Relaxed structures: CaTi2Ir3

In CaTi2Ir3, every Ir atom was replaced by Cu, Pt or Au. Each began in the structure of CaTi2Ir3, and the atoms and the lattice relaxed within its symmetry.

CaTi2Ir3 (P4/mmm), relaxed in PBEsol (our DFT code):
{"group": "P4/mmm", "cell": {"a": 3.03, "c": 10.574}, "sites": [["Ca", "1a", 0, 0, 0], ["Ir", "1d", 0.5, 0.5, 0.5], ["Ir", "2h", 0.5, 0.5, 0.2097], ["Ti", "2g", 0, 0, 0.3423]]}

CaTi2Ir3 (P4/mmm), relaxed in HSE06 (our DFT code):
{"group": "P4/mmm", "cell": {"a": 3.053, "c": 10.594}, "sites": [["Ca", "1a", 0, 0, 0], ["Ir", "1d", 0.5, 0.5, 0.5], ["Ir", "2h", 0.5, 0.5, 0.2136], ["Ti", "2g", 0, 0, 0.3421]]}

CaTi2Cu3 (P4/mmm), spin-polarized, unstable to distortion according to a learned potential, relaxed in r2SCAN (VASP) (doubtful):
{"group": "P4/mmm", "cell": {"a": 3.208, "c": 9.631}, "sites": [["Ca", "1a", 0, 0, 0], ["Cu", "1d", 0.5, 0.5, 0.5], ["Cu", "2h", 0.5, 0.5, 0.2168], ["Ti", "2g", 0, 0, 0.349]]}

CaTi2Cu3 (P4/mmm), spin-polarized, unstable to distortion according to a learned potential, relaxed in HSE06 (our DFT code) (doubtful):
{"group": "P4/mmm", "cell": {"a": 3.236, "c": 9.682}, "sites": [["Ca", "1a", 0, 0, 0], ["Cu", "1d", 0.5, 0.5, 0.5], ["Cu", "2h", 0.5, 0.5, 0.2157], ["Ti", "2g", 0, 0, 0.3513]]}

CaTi2Pt3 (P4/mmm), relaxed in r2SCAN (VASP):
{"group": "P4/mmm", "cell": {"a": 3.226, "c": 10.258}, "sites": [["Ca", "1a", 0, 0, 0], ["Pt", "1d", 0.5, 0.5, 0.5], ["Pt", "2h", 0.5, 0.5, 0.2179], ["Ti", "2g", 0, 0, 0.3444]]}

CaTi2Pt3 (P4/mmm), relaxed in HSE06 (our DFT code):
{"group": "P4/mmm", "cell": {"a": 3.208, "c": 10.328}, "sites": [["Ca", "1a", 0, 0, 0], ["Pt", "1d", 0.5, 0.5, 0.5], ["Pt", "2h", 0.5, 0.5, 0.2192], ["Ti", "2g", 0, 0, 0.3432]]}

CaTi2Au3 (P4/mmm), spin-polarized, unstable to distortion according to a learned potential, relaxed in r2SCAN (VASP) (doubtful):
{"group": "P4/mmm", "cell": {"a": 3.36, "c": 10.174}, "sites": [["Au", "1d", 0.5, 0.5, 0.5], ["Au", "2h", 0.5, 0.5, 0.205], ["Ca", "1a", 0, 0, 0], ["Ti", "2g", 0, 0, 0.3489]]}

CaTi2Au3 (P4/mmm), spin-polarized, unstable to distortion according to a learned potential, relaxed in HSE06 (our DFT code) (doubtful):
{"group": "P4/mmm", "cell": {"a": 3.36, "c": 10.253}, "sites": [["Au", "1d", 0.5, 0.5, 0.5], ["Au", "2h", 0.5, 0.5, 0.2044], ["Ca", "1a", 0, 0, 0], ["Ti", "2g", 0, 0, 0.349]]}

CaTi2Cu3 (P4/mmm), held on the lattice of CaTi2Ir3, spin-polarized, relaxed in PBEsol (our DFT code):
{"group": "P4/mmm", "cell": {"a": 3.03, "c": 10.574}, "sites": [["Ca", "1a", 0, 0, 0], ["Cu", "1d", 0.5, 0.5, 0.5], ["Cu", "2h", 0.5, 0.5, 0.2094], ["Ti", "2g", 0, 0, 0.3477]]}

CaTi2Cu3 (P4/mmm), held on the lattice of CaTi2Ir3, spin-polarized, relaxed in r2SCAN (VASP) (doubtful):
{"group": "P4/mmm", "cell": {"a": 3.064, "c": 10.621}, "sites": [["Ca", "1a", 0, 0, 0], ["Cu", "1d", 0.5, 0.5, 0.5], ["Cu", "2h", 0.5, 0.5, 0.2087], ["Ti", "2g", 0, 0, 0.3479]]}

CaTi2Cu3 (P4/mmm), held on the lattice of CaTi2Ir3, spin-polarized, relaxed in HSE06 (our DFT code) (doubtful):
{"group": "P4/mmm", "cell": {"a": 3.053, "c": 10.596}, "sites": [["Ca", "1a", 0, 0, 0], ["Cu", "1d", 0.5, 0.5, 0.5], ["Cu", "2h", 0.5, 0.5, 0.2056], ["Ti", "2g", 0, 0, 0.3492]]}
